Relaxed structures: InGaMgO4

Films of InGaMgO4 with (11-20) faces were cut to different thicknesses. Each has the bulk's composition, and bare surfaces. The in-plane lattice was held at the bulk's, and all atoms relaxed.

The (11-20) surface of InGaMgO4 (R3m), 5.1 Å film, relaxed in PBE (VASP):
21
Lattice="8.7474 0 0 -1.3088 5.7125 0 0 0 16.3836" pbc="T T F"
O 0.885 1.362 6.392
O 4.584 1.952 6.448
O 2.553 3.755 6.521
O 6.711 4.269 6.521
Ga 2.712 1.875 6.63
In -0.534 2.865 6.614
Mg 4.721 3.921 6.584
O 2.939 0.731 8.192
Mg 5.333 1.207 8.192
O 7.36 1.579 8.192
O 0.273 4.11 8.192
Ga 2.222 4.597 8.192
O 4.245 4.984 8.192
In 7.441 5.632 8.192
Ga 2.712 1.875 9.753
In -0.534 2.865 9.77
Mg 4.721 3.921 9.8
O 4.584 1.952 9.936
O 2.553 3.755 9.863
O 6.711 4.269 9.862
O 0.885 1.362 9.992

The (11-20) surface of InGaMgO4 (R3m), 6.8 Å film, relaxed in PBE (VASP):
28
Lattice="8.7474 0 0 -1.3088 5.7125 0 0 0 18.0754" pbc="T T F"
O 0.909 1.345 6.423
O 4.571 1.956 6.387
O 2.512 3.732 6.509
O 6.698 4.274 6.519
Mg 4.714 3.913 6.624
Ga 2.724 1.859 6.66
In -0.514 2.882 6.71
In -1.298 5.678 8.048
Mg 5.348 1.21 8.103
O 3.082 0.748 8.248
O 7.34 1.6 8.171
Ga 2.178 4.569 8.151
O 4.168 4.955 8.237
O 0.236 4.126 8.275
O 0.89 1.269 9.8
O 4.823 2.099 9.838
O 2.428 3.605 9.828
Ga 2.832 1.712 9.924
O 6.686 4.456 9.904
In -0.644 2.822 10.027
Mg 4.694 4.066 9.973
In 0.141 0.026 11.366
Ga 2.07 4.715 11.416
Mg 5.369 1.056 11.452
O 3.167 0.875 11.567
O 7.352 1.417 11.557
O 0.255 4.201 11.652
O 3.916 4.812 11.688

The (11-20) surface of InGaMgO4 (R3m), 8.5 Å film, relaxed in PBE (VASP):
35
Lattice="8.7474 0 0 -1.3088 5.7125 0 0 0 19.7672" pbc="T T F"
O 0.901 1.339 6.432
O 4.571 1.954 6.4
O 2.512 3.725 6.506
O 6.704 4.287 6.532
Ga 2.72 1.855 6.647
Mg 4.718 3.917 6.594
In -0.52 2.884 6.661
Mg 5.331 1.216 8.132
In -1.281 5.684 8.123
O 3.056 0.732 8.236
O 7.325 1.618 8.155
O 0.268 4.099 8.238
Ga 2.192 4.552 8.168
O 4.159 4.962 8.193
O 0.845 1.226 9.884
Ga 2.776 1.676 9.884
O 4.76 2.083 9.884
In -0.636 2.839 9.884
O 2.487 3.609 9.884
Mg 4.742 4.089 9.884
O 6.711 4.511 9.884
O 3.056 0.732 11.531
O 0.268 4.099 11.529
Mg 5.331 1.216 11.635
O 7.325 1.618 11.612
Ga 2.192 4.552 11.599
O 4.159 4.962 11.574
In -1.281 5.684 11.644
Ga 2.72 1.855 13.12
In -0.52 2.884 13.106
Mg 4.718 3.917 13.173
O 6.704 4.287 13.235
O 0.901 1.339 13.335
O 2.512 3.725 13.261
O 4.571 1.954 13.368
